Relaxed structures: Sn2CGe

Films of Sn2CGe with (11-20) faces were cut to different thicknesses. Each has the bulk's composition, and bare surfaces. Indices refer to the conventional cell of the ordered crystal (R3m). The in-plane lattice was held at the bulk's, and all atoms relaxed.

The (11-20) surface of Sn2CGe (R3m), 3.9 Å film, relaxed in PBEsol (GPAW):
8
Lattice="6.9875 0 0 -2.1755 6.393 0 0 0 14.9494" pbc="T T F"
Ge -0.921 3.067 5.846
C 1.551 6.271 6.958
Sn 5.588 0.821 7.223
Sn 1.115 4.225 7.211
Sn 2.203 1.029 7.738
Sn 4.501 4.018 7.727
C 2.639 3.074 7.992
Ge -2.009 6.264 9.104

The (11-20) surface of Sn2CGe (R3m), 5.8 Å film, relaxed in PBEsol (GPAW):
12
Lattice="6.9875 0 0 -2.1755 6.393 0 0 0 16.8989" pbc="T T F"
Ge -1.162 3.433 5.932
Sn 5.449 0.773 6.59
Sn 1.468 4.191 6.777
C 1.591 6.221 7.733
Sn 2.114 1.123 8.449
C 2.569 3.187 8.449
Sn 4.79 3.466 8.449
Ge 4.823 6.142 8.449
C 1.591 6.221 9.166
Sn 1.468 4.191 10.121
Sn 5.449 0.773 10.309
Ge -1.162 3.433 10.967

The (11-20) surface of Sn2CGe (R3m), 7.8 Å film, relaxed in PBEsol (GPAW):
16
Lattice="6.9875 0 0 -2.1755 6.393 0 0 0 18.8483" pbc="T T F"
Ge 5.788 3.431 5.754
Sn 5.51 0.924 6.678
Sn 1.193 4.157 6.998
C 1.522 6.263 6.959
Sn 4.609 3.736 8.217
C 2.503 3.104 8.423
Sn 2.593 0.84 8.519
Ge -2.064 6.313 8.474
Sn 1.506 4.037 10.33
Ge -0.976 3.116 10.374
C 1.415 6.3 10.425
Sn 5.697 0.539 10.631
Sn 2.281 0.961 11.851
C 2.609 3.067 11.889
Sn 4.422 4.121 12.17
Ge 6.876 0.235 13.094
